Relaxed structures: NaTaO2S

In NaTaO2S, every Ta atom was replaced by V or Nb. Each began in the structure of NaTaO2S, and the atoms and the lattice relaxed within its symmetry.

NaTaO2S (P4/mmm), unstable to distortion according to a learned potential, relaxed in PBEsol:
{"group": "P4/mmm", "cell": {"a": 3.916, "c": 4.948}, "sites": [["Na", "1d", 0.5, 0.5, 0.5], ["O", "2f", 0, 0.5, 0], ["S", "1b", 0, 0, 0.5], ["Ta", "1a", 0, 0, 0]]}

NaVO2S (P4/mmm), held on the lattice of NaTaO2S, spin-polarized, relaxed in PBEsol:
{"group": "P4/mmm", "cell": {"a": 3.916, "c": 4.949}, "sites": [["Na", "1d", 0.5, 0.5, 0.5], ["O", "2f", 0, 0.5, 0], ["S", "1b", 0, 0, 0.5], ["V", "1a", 0, 0, 0]]}
